Computed properties of Ca3LaFe4C4 (I4mm)

This crystal was derived from CaFeC (P4/nmm) by replacing 25% of the Ca by La in an ordered pattern.

Structure relaxed by r2SCAN in a DFT program. Relaxed separately: the hybrid HSEsol, PBEsol and the machine-learned potential PET-OMat-S.

Computing times, on virtual CPUs of a shared AMD EPYC server
Method | k-points | One run
r2SCAN | 6×6×6 | 92 s on 1 CPU
PBEsol | 6×6×6 | 49 s on 1 CPU
r2SCAN (second run) | 6×6×6 | 3.4 min on 1 CPU
HSEsol | 6×6×6 | 1.8 min on 8 CPUs
PET-OMat-S | n/a | under 1 s on 1 CPU
One run is the wall time to compute the 12-atom cell from scratch, at fixed geometry with those k-points, plus any analysis of its bands, orbitals and charges, which differs between methods.

The properties listed below are for a state with no moment on Fe. The formation energy's elemental references include diamond-cubic C. HSEsol tends to make a metal's bands too wide and its moments too large, so a GGA is often nearer to measurement. HSEsol is HSE06's screened hybrid on PBEsol in place of PBE. The density of states is a broadened average over interpolated bands, and can be 20% or more from the value at the Fermi level itself.

data_Ca3LaFe4C4
_symmetry_space_group_name_H-M 'I4mm'
_symmetry_Int_Tables_number 107
_cell_length_a 4.887
_cell_length_b 4.887
_cell_length_c 16.384
_cell_angle_alpha 90
_cell_angle_beta 90
_cell_angle_gamma 90
loop_
_atom_site_label
_atom_site_fract_x
_atom_site_fract_y
_atom_site_fract_z
C1 0 0 0.1967
C2 0 0 0.701
C3 0 0.5 0.3026
La1 0 0 0.8927
Ca1 0 0 0.3969
Ca2 0 0.5 0.1048
Fe1 0.2486 0.2486 0.2495

Property | r2SCAN | HSEsol | PBEsol | PET-OMat-S
Formation energy (eV/atom) | −0.032 | n/a | −0.207 | −0.161
Volume per atom (Å³) | 16.30 | 15.98 | 15.85 | 16.59
Bulk modulus (GPa) | n/a | n/a | 63 | 58
Density of states within 0.4 eV of E_F (states/eV per atom) | 0.71 | 0.35 | 0.77 | n/a
Shear modulus (GPa) | n/a | n/a | 42 | 49
Debye temperature from elasticity (K) | n/a | n/a | 395 | 427

It has no band gap in r2SCAN. It has none in HSEsol either.

At 0 K, r2SCAN finds no imaginary vibration at the zone centre. Its r2SCAN energy of mixing from CaFeC and LaFeC in the P4/nmm structure is +8 meV/atom.